Crystal record: Ti4GeN3 (P63/mmc)

The starting structure is a calculated one, made by putting other elements into a structure from the Materials Project or the Crystallography Open Database and relaxing it with the learned potential PET-OMat.

How was it computed?
Structure relaxed by r2SCAN in our DFT code. Relaxed separately: PBEsol (our DFT code), the machine-learned potential MACE-MPA-0 and the hybrid HSE06 (our DFT code).

Computing times, on virtual CPUs of a shared Intel Xeon server
Method | k-points | One run
r2SCAN (our DFT code) | 13×13×2 | 2.9 min on 1 CPU
r2SCAN (VASP) | 13×13×2 | not given
PBEsol (our DFT code) | 13×13×2 | 88 s on 1 CPU
MGGAC (VASP) | 13×13×2 | not given
r2SCAN+SOC (our DFT code) | 13×13×2 | 2.7 min on 4 CPUs
HSE06 (our DFT code) | 12×12×2 | 88 s on 8 CPUs
MACE-MPA-0 | n/a | 1 s on 1 CPU
One run is the wall time to compute the 16-atom cell from scratch, at fixed geometry with those k-points, plus any analysis of its bands, orbitals and charges, which differs between methods.

HSE06 tends to make a metal's bands too wide and its moments too large, so a GGA is often nearer to measurement. The density of states is a broadened average over interpolated bands, and can be 20% or more from the value at the Fermi level itself.

Where are the atoms?
The crystal is hexagonal (P63/mmc). Its primitive cell in POSCAR format:
Ti4GeN3
1.0
3.0077 0 0
-1.5039 2.6048 0
0 0 22.6612
N Ti Ge
6 8 2
Direct
0 0 0
0 0 0.5
0.3333 0.6667 0.6078
0.6667 0.3333 0.3922
0.6667 0.3333 0.1078
0.3333 0.6667 0.8922
0 0 0.1581
0 0 0.8419
0 0 0.6581
0 0 0.3419
0.3333 0.6667 0.0549
0.6667 0.3333 0.9451
0.6667 0.3333 0.5549
0.3333 0.6667 0.4451
0.3333 0.6667 0.25
0.6667 0.3333 0.75

What does the calculation predict?
Property | Method and value
Formation energy (eV/atom) | r2SCAN gives −1.630, PBEsol gives −1.647, MACE-MPA-0 gives −1.516, HSE06 gives −1.558
Bulk modulus (GPa) | PBEsol gives 227, MACE-MPA-0 gives 215, HSE06 gives 234
Density of states within 0.4 eV of E_F (states/eV per atom) | r2SCAN gives 0.45, PBEsol gives 0.45, HSE06 gives 0.36
Shear modulus (GPa) | PBEsol gives 141, MACE-MPA-0 gives 135, HSE06 gives 145

What is known of its stability?
At 0 K, PBEsol finds no imaginary vibration at the zone centre.